Crystal record: LaY2Fe2Ni7 (C2)

This crystal was built from LaY2Ni9 (R-3m) by replacing 22.2% of the Ni by Fe in an ordered pattern.

VASP relaxed the cell in r2SCAN, with PBE PAW potentials (Fe, Ni, Y_sv, La), a 450 eV cutoff, Gaussian smearing of 0.1 eV. That geometry also served for BEEF-vdW (VASP). A copy was also relaxed with PBEsol (VASP) and the machine-learned potential MACE-MPA-0.

Computing times, on virtual CPUs of a shared Intel Xeon server
Method | k-points | One run
r2SCAN (VASP) | 8×8×8 | not given
PBEsol (VASP) | 8×8×8 | not given
BEEF-vdW (VASP) | 8×8×8 | not given
MACE-MPA-0 | n/a | under 1 s on 1 CPU
PBEsol+DMFT (w2dynamics) | 8×8×8 | 19 min on 16 CPUs
One run is the wall time to compute the 12-atom cell from scratch, at fixed geometry with those k-points, plus any analysis of its bands, orbitals and charges, which differs between methods. DMFT's k-points and times are for primitive cells, which can have fewer atoms, and one run covers its bands and all the iterations of its loop.

r2SCAN tends to overstate a metal's moments. BEEF-vdW is a GGA with nonlocal correlation for dispersion forces, fitted with surface chemistry in mind. The density of states is a broadened average over interpolated bands, and can be 20% or more from the value at the Fermi level itself. The spins were started parallel, and another order may lie lower. A review of the runs doubts the density of states from PBEsol (VASP) and BEEF-vdW (VASP), as the average over energy may be far from the value at the Fermi level itself, and can even change the other way.

Formation energy (eV/atom): r2SCAN gives −0.248, PBEsol gives −0.278, MACE-MPA-0 gives −0.272
Spin moment per atom (μB): r2SCAN gives 0.56, PBEsol gives 0.48, BEEF-vdW gives 0.50
Volume per atom (Å³): r2SCAN gives 15.00, PBEsol gives 14.39, MACE-MPA-0 gives 15.12
Bulk modulus (GPa): MACE-MPA-0 gives 113
Density of states within 0.4 eV of E_F (states/eV per atom): r2SCAN gives 0.72, PBEsol gives 0.93, BEEF-vdW gives 0.90

It has no band gap in r2SCAN, and the states at the Fermi level are mainly Ni d and Fe d. Dynamical mean-field theory (PBEsol+DMFT in w2dynamics; U = 6.6 eV and J = 0.82 eV on Fe d; U = 8.5 eV and J = 0.93 eV on Ni d; no 4f states) describes the paramagnet at 600 K. Such results depend on U and J. The paramagnet is a metal whose carriers scatter strongly off the large moments of Fe, so no mass enhancement is given. It has unscreened d moments of up to 2.0 μB.

At 0 K, MACE-MPA-0 finds no imaginary vibration in a supercell of 48 atoms. Its r2SCAN energy of mixing from LaY2Ni9 and LaY2Fe9 in the R-3m structure is −3 meV/atom.

Monoclinic, C2 (No. 5), with a = 8.900 Å, b = 4.923 Å, c = 8.750 Å, β = 110.1°
Ni 2b (0, 0.479, 1/2), 4c (0.176, 0.509, 0.001), 4c (0.332, 0.256, 0.248), 4c (0.086, 0.499, 0.246)
Fe 4c (0.164, 0.258, 0.754)
Y 4c (0.361, 0.485, 0.578)
La 2a (0, 0.006, 0)